Relaxed structures: Cu6MoO8

One point defect at a time was put into Cu6MoO8: Mo-on-Cu antisite; Mo interstitial; He interstitial. The perfect cell has 30 atoms. Its lattice was held, and the atoms relaxed.

Cu6MoO8 (Pm-3), spin-polarized, relaxed in r2SCAN:
{"group": "Pm-3", "cell": {"a": 5.432}, "sites": [["Cu", "6f", 0, 0.5, 0.2556], ["Mo", "1a", 0, 0, 0], ["O", "8i", 0.2308, 0.2308, 0.2308]]}

Cu6MoO8 (Pm-3), spin-polarized, relaxed in PBEsol (doubtful):
{"group": "Pm-3", "cell": {"a": 5.419}, "sites": [["Cu", "6f", 0, 0.5, 0.2534], ["Mo", "1a", 0, 0, 0], ["O", "8i", 0.229, 0.229, 0.229]]}

A neutral Mo-on-Cu antisite in Cu6MoO8 (Pm-3), 30-atom cell, spin-polarized, relaxed in r2SCAN (doubtful):
{"group": "Fmm2", "cell": {"a": 10.863, "b": 10.863, "c": 10.863}, "sites": [["Cu", "4a", 0, 0, 0.1195], ["Cu", "4a", 0, 0, 0.3775], ["Cu", "4a", 0, 0, 0.623], ["Cu", "16e", 0.1231, 0.2484, 0.2484], ["Cu", "16e", 0.2465, 0.1311, 0.5007], ["Mo", "4a", 0, 0, 0.8795], ["Mo", "8d", 0.2473, 0, 0.2463], ["O", "16e", 0.1335, 0.1195, 0.8695], ["O", "16e", 0.1346, 0.1158, 0.6358], ["O", "16e", 0.1353, 0.1147, 0.3636], ["O", "16e", 0.1354, 0.1135, 0.1339]]}

A neutral Mo-on-Cu antisite in Cu6MoO8 (Pm-3), 30-atom cell, spin-polarized, relaxed in PBEsol (doubtful):
{"group": "Fmm2", "cell": {"a": 10.838, "b": 10.838, "c": 10.838}, "sites": [["Cu", "4a", 0, 0, 0.1155], ["Cu", "4a", 0, 0, 0.376], ["Cu", "4a", 0, 0, 0.6285], ["Cu", "16e", 0.1234, 0.2484, 0.2488], ["Cu", "16e", 0.2456, 0.1291, 0.5003], ["Mo", "4a", 0, 0, 0.8834], ["Mo", "8d", 0.2492, 0, 0.2453], ["O", "16e", 0.1323, 0.1186, 0.8688], ["O", "16e", 0.1326, 0.1154, 0.6358], ["O", "16e", 0.1357, 0.1135, 0.3625], ["O", "16e", 0.1395, 0.1138, 0.1353]]}

A neutral He interstitial in Cu6MoO8 (Pm-3), 30-atom cell, spin-polarized, relaxed in r2SCAN:
{"group": "Fm-3", "cell": {"a": 10.863}, "sites": [["Cu", "48h", 0, 0.2497, 0.1224], ["He", "4b", 0, 0, 0.5], ["Mo", "8c", 0.25, 0.25, 0.25], ["O", "32f", 0.1343, 0.1343, 0.1343], ["O", "32f", 0.1352, 0.1352, 0.3648]]}

A neutral He interstitial in Cu6MoO8 (Pm-3), 30-atom cell, spin-polarized, relaxed in PBEsol (doubtful):
{"group": "Fm-3", "cell": {"a": 10.838}, "sites": [["Cu", "48h", 0, 0.2497, 0.1235], ["He", "4b", 0, 0, 0.5], ["Mo", "8c", 0.25, 0.25, 0.25], ["O", "32f", 0.1351, 0.1351, 0.1351], ["O", "32f", 0.1362, 0.1362, 0.3638]]}
